Relaxed structures: Zn2InPN4

In Zn2InPN4, one In atom in 4 was replaced by Zr, Cd or Hg. All runs used one cell of 32 atoms, in which the atoms and the lattice relaxed.

Zn2InPN4 (Pmn21), relaxed in r2SCAN:
{"group": "Pmn2_1", "cell": {"a": 6.389, "b": 5.513, "c": 5.226}, "sites": [["In", "2a", 0, 0.3476, 0.4984], ["N", "2a", 0, 0.3912, 0.9099], ["N", "2a", 0, 0.6958, 0.3167], ["N", "4b", 0.2095, 0.8222, 0.8864], ["P", "2a", 0, 0.6806, 0.0012], ["Zn", "4b", 0.2477, 0.1694, 0.9998]]}

Zr substituting for In in Zn2InPN4 (Pmn21), 1 in 4, spin-polarized, relaxed in r2SCAN:
32
Lattice="0 5.4937 5.2083 0 -5.4929 5.2075 6.4751 0.0004 5.2079" pbc="T T T"
In 0 -1.887 2.582
Zn 1.638 0.934 2.596
N 1.866 -0.98 3.195
N 0 1.665 3.558
P 0 -3.726 5.215
Zn 1.598 -0.945 5.224
Zn 4.862 -0.914 5.192
P 0 1.732 5.213
In 3.228 1.894 5.221
N 0 3.356 5.605
N 1.35 -4.504 5.793
N 0 -2.143 5.763
N 1.344 0.975 5.81
N 5.125 0.989 5.794
N 3.26 -1.658 6.145
P 3.269 -1.755 7.794
Zn 1.623 0.933 7.833
Zn 4.837 0.935 7.804
P 3.206 3.738 7.795
Zr 0 -1.889 7.92
N 3.249 -3.357 8.265
N 3.226 2.137 8.266
N 1.909 -1.004 8.374
N 4.609 -0.979 8.403
N 4.566 4.489 8.374
N 0 1.691 8.77
Zn 1.613 -0.914 10.4
Zn 4.878 -0.944 10.432
In 3.247 1.895 10.429
N 5.131 0.976 11.018
N 3.215 -1.658 11.353
Zn 4.852 0.934 13.041

Zr substituting for In in Zn2InPN4 (Pmn21), 1 in 4, spin-polarized, relaxed in PBEsol:
32
Lattice="0 5.4754 5.2086 0 -5.4679 5.2006 6.4664 0.0038 5.2046" pbc="T T T"
In 0 -1.867 2.58
Zn 1.639 0.939 2.593
N 1.868 -0.962 3.204
N 0 1.68 3.546
P 0 -3.722 5.213
Zn 1.595 -0.942 5.221
Zn 4.854 -0.915 5.185
P 0 1.733 5.212
In 3.225 1.885 5.217
N 0 3.358 5.605
N 1.352 -4.498 5.794
N 0 -2.137 5.781
N 1.343 0.967 5.809
N 5.114 0.974 5.798
N 3.253 -1.641 6.135
P 3.262 -1.741 7.788
Zn 1.619 0.944 7.822
Zn 4.828 0.943 7.797
P 3.205 3.731 7.792
Zr 0 -1.873 7.9
N 3.246 -3.346 8.257
N 3.22 2.125 8.261
N 1.887 -0.994 8.366
N 4.599 -0.958 8.409
N 4.58 4.478 8.37
N 0 1.684 8.764
Zn 1.612 -0.912 10.39
Zn 4.871 -0.938 10.425
In 3.242 1.889 10.422
N 5.123 0.971 11.014
N 3.213 -1.637 11.339
Zn 4.848 0.948 13.027

Cd substituting for In in Zn2InPN4 (Pmn21), 1 in 4, relaxed in r2SCAN:
32
Lattice="0 5.4984 5.2405 0 -5.4971 5.2392 6.4085 0.0006 5.2398" pbc="T T T"
In 0 -1.931 2.639
Zn 1.593 0.956 2.618
N 1.836 -0.979 3.206
N 0 1.618 3.611
P 0 -3.737 5.215
Zn 1.583 -0.933 5.241
Zn 4.829 -0.936 5.227
P 0 1.739 5.231
In 3.206 1.911 5.252
N 0 -2.143 5.621
N 0 3.34 5.722
N 1.338 -4.512 5.833
N 1.348 0.978 5.849
N 5.071 0.985 5.833
N 3.206 -1.664 6.211
Cd 0 -1.868 7.844
P 3.215 -1.736 7.865
Zn 1.62 0.905 7.859
Zn 4.816 0.957 7.858
P 3.194 3.762 7.866
N 3.209 -3.344 8.336
N 3.2 2.153 8.336
N 4.573 -0.978 8.446
N 1.928 -0.952 8.49
N 4.481 4.546 8.491
N 0 1.627 8.806
Zn 1.58 -0.936 10.467
Zn 4.826 -0.933 10.481
In 3.203 1.912 10.492
N 5.061 0.979 11.089
N 3.202 -1.664 11.451
Zn 4.789 0.905 13.099

Cd substituting for In in Zn2InPN4 (Pmn21), 1 in 4, relaxed in PBEsol:
32
Lattice="0 5.4841 5.236 0 -5.4829 5.2346 6.3853 0.0006 5.2353" pbc="T T T"
In 0 -1.921 2.634
Zn 1.588 0.955 2.613
N 1.828 -0.968 3.211
N 0 1.618 3.601
P 0 -3.727 5.214
Zn 1.578 -0.932 5.235
Zn 4.811 -0.936 5.22
P 0 1.736 5.227
In 3.195 1.906 5.243
N 0 -2.129 5.628
N 0 3.34 5.72
N 1.338 -4.509 5.834
N 1.348 0.97 5.848
N 5.047 0.974 5.834
N 3.195 -1.658 6.2
Cd 0 -1.869 7.832
Zn 1.611 0.904 7.849
Zn 4.797 0.956 7.848
P 3.2 -1.732 7.859
P 3.185 3.751 7.86
N 3.198 -3.345 8.329
N 3.188 2.139 8.33
N 4.557 -0.967 8.446
N 1.906 -0.947 8.485
N 4.479 4.536 8.485
N 0 1.627 8.795
Zn 1.574 -0.935 10.455
Zn 4.807 -0.932 10.47
In 3.191 1.906 10.479
N 5.037 0.97 11.083
N 3.19 -1.658 11.435
Zn 4.774 0.904 13.084

Cd substituting for In in Zn2InPN4 (Pmn21), 1 in 4, relaxed in HSE06:
32
Lattice="0 5.5208 5.239 0 -5.5205 5.2387 6.3968 0.0002 5.2389" pbc="T T T"
In 0 -1.952 2.644
Zn 1.588 0.957 2.618
N 1.83 -0.989 3.197
N 0 1.639 3.615
P 0 -3.75 5.213
Zn 1.582 -0.934 5.241
Zn 4.822 -0.937 5.229
P 0 1.751 5.235
In 3.199 1.93 5.252
N 0 -2.158 5.625
N 0 3.343 5.731
N 1.339 -4.524 5.823
N 1.349 0.99 5.841
N 5.058 0.997 5.823
N 3.202 -1.684 6.212
Cd 0 -1.889 7.84
P 3.21 -1.748 7.864
Zn 1.618 0.902 7.859
Zn 4.808 0.957 7.857
P 3.186 3.773 7.864
N 3.202 -3.349 8.344
N 3.195 2.172 8.344
N 4.567 -0.989 8.436
N 1.921 -0.966 8.48
N 4.476 4.555 8.481
N 0 1.641 8.806
Zn 1.575 -0.937 10.468
Zn 4.815 -0.934 10.48
In 3.198 1.93 10.491
N 5.048 0.99 11.08
N 3.195 -1.684 11.451
Zn 4.779 0.903 13.098

Hg substituting for In in Zn2InPN4 (Pmn21), 1 in 4, spin-polarized, relaxed in r2SCAN:
32
Lattice="0 5.477 5.2368 0 -5.4925 5.2531 6.4399 -0.0078 5.245" pbc="T T T"
Zn 1.597 0.967 2.618
In 0 -1.929 2.666
N 1.847 -0.976 3.205
N 0 1.606 3.624
P 0 -3.75 5.22
Zn 1.604 -0.943 5.245
In 3.224 1.887 5.249
Zn 4.857 -0.955 5.256
P 0 1.731 5.255
N 0 -2.137 5.571
N 0 3.324 5.738
N 1.341 -4.511 5.846
N 5.099 0.974 5.838
N 1.355 0.966 5.853
N 3.22 -1.678 6.217
Hg 0 -1.787 7.837
P 3.247 -1.759 7.867
Zn 1.631 0.889 7.861
Zn 4.843 0.96 7.863
P 3.193 3.725 7.859
N 3.23 -3.36 8.345
N 3.21 2.125 8.337
N 1.969 -0.962 8.52
N 4.593 -0.983 8.45
N 4.471 4.522 8.512
N 0 1.594 8.808
Zn 1.583 -0.963 10.501
Zn 4.836 -0.95 10.49
In 3.216 1.879 10.494
N 5.085 0.958 11.098
N 3.22 -1.686 11.462
Zn 4.809 0.881 13.106

Hg substituting for In in Zn2InPN4 (Pmn21), 1 in 4, spin-polarized, relaxed in PBEsol:
32
Lattice="0 5.468 5.2363 0 -5.4782 5.247 6.4106 -0.0051 5.2416" pbc="T T T"
Zn 1.59 0.965 2.614
In 0 -1.921 2.654
N 1.836 -0.965 3.212
N 0 1.602 3.615
P 0 -3.739 5.218
Zn 1.597 -0.935 5.238
Zn 4.834 -0.95 5.245
P 0 1.729 5.247
In 3.21 1.888 5.243
N 0 -2.123 5.582
N 0 3.329 5.737
N 1.341 -4.506 5.847
N 5.069 0.967 5.841
N 1.354 0.962 5.856
N 3.205 -1.668 6.209
Hg 0 -1.804 7.819
P 3.226 -1.75 7.865
Zn 1.619 0.891 7.854
Zn 4.821 0.96 7.856
P 3.184 3.724 7.859
N 3.215 -3.356 8.341
N 3.195 2.117 8.335
N 1.944 -0.951 8.517
N 4.574 -0.97 8.453
N 4.467 4.522 8.512
N 0 1.601 8.8
Zn 1.576 -0.955 10.487
Zn 4.813 -0.941 10.48
In 3.201 1.883 10.485
N 5.056 0.957 11.097
N 3.205 -1.673 11.45
Zn 4.792 0.886 13.095

Hg substituting for In in Zn2InPN4 (Pmn21), 1 in 4, spin-polarized, relaxed in HSE06:
32
Lattice="0 5.5071 5.2427 0 -5.5125 5.2483 6.4315 -0.0027 5.2455" pbc="T T T"
Zn 1.637 0.975 2.6
In 0 -1.945 2.672
N 1.838 -0.977 3.187
N 0 1.613 3.642
P 0 -3.755 5.216
Zn 1.601 -0.962 5.243
Zn 4.837 -0.946 5.259
P 0 1.748 5.318
In 3.222 1.911 5.252
N 0 -2.16 5.592
N 0 3.329 5.728
N 1.344 -4.524 5.83
N 1.355 0.969 5.843
N 5.088 0.986 5.827
N 3.217 -1.698 6.217
Hg 0 -1.706 7.815
Zn 4.794 0.972 7.846
P 3.241 -1.765 7.865
Zn 1.64 0.907 7.886
P 3.191 3.745 7.862
N 3.232 -3.356 8.356
N 4.594 -0.979 8.433
N 3.199 2.154 8.353
N 1.953 -0.977 8.508
N 4.479 4.532 8.505
N 0 1.623 8.807
Zn 4.831 -0.965 10.488
Zn 1.595 -0.949 10.505
In 3.21 1.909 10.497
N 5.076 0.966 11.089
N 3.214 -1.7 11.462
Zn 4.792 0.904 13.131
